Computed properties of TaNb3C2P2 (P3m1)

TaNb3C2P2 was built from TiNb3C2P2 (P3m1) by replacing Ti by Ta.

Method
We optimised the atoms and lattice with plane-wave r2SCAN, keeping the symmetry. For comparison we relaxed it with PBEsol and the machine-learned potential PET-MAD-S 1.6.

Computing times, on virtual CPUs of a shared Intel Xeon server
Method | k-points | One run
r2SCAN | 14×14×3 | 3.3 min on 1 CPU
PBEsol | 14×14×3 | 2 min on 1 CPU
r2SCAN+SOC | 14×14×3 | 6.7 min on 1 CPU
HSE06 | 11×11×3 | 2.4 min on 4 CPUs
PET-MAD-S 1.6 | n/a | under 1 s on 1 CPU
One run is the wall time to compute the 8-atom cell from scratch, at fixed geometry with those k-points, plus any analysis of its bands, orbitals and charges, which differs between methods.

The formation energy's elemental references include diamond-cubic C and orthorhombic P. The density of states is a broadened average over interpolated bands, and can be 20% or more from the value at the Fermi level itself.

Structure
The crystal is trigonal (P3m1). Its primitive cell in JSON:
{"lattice_angstrom": [[3.3016, 0.0, 0.0], [-1.6508, 2.8592, 0.0], [0.0, 0.0, 11.535]], "species": ["C", "C", "P", "P", "Ta", "Nb", "Nb", "Nb"], "fractional": [[0.6667, 0.3333, 0.3994], [0.6667, 0.3333, 0.9022], [0.0, 0.0, 0.6499], [0.3333, 0.6667, 0.1484], [0.0, 0.0, 0.9993], [0.0, 0.0, 0.2999], [0.3333, 0.6667, 0.4992], [0.3333, 0.6667, 0.8002]]}

Properties
Property | Method and value
Formation energy (eV/atom) | r2SCAN gives −0.906, PBEsol gives −0.886, PET-MAD-S 1.6 gives −0.913
Volume per atom (Å³) | r2SCAN gives 13.61, PBEsol gives 13.30, PET-MAD-S 1.6 gives 13.65
Bulk modulus (GPa) | PBEsol gives 246, PET-MAD-S 1.6 gives 207
Density of states at E_F (states/eV per atom) | r2SCAN gives 0.32, PBEsol gives 0.33
Shear modulus (GPa) | PBEsol gives 153, PET-MAD-S 1.6 gives 121

It has no band gap in r2SCAN, and the states at the Fermi level are mainly Nb d. It has none in HSE06 either.

Stability
At 0 K, r2SCAN finds no imaginary vibration at the zone centre.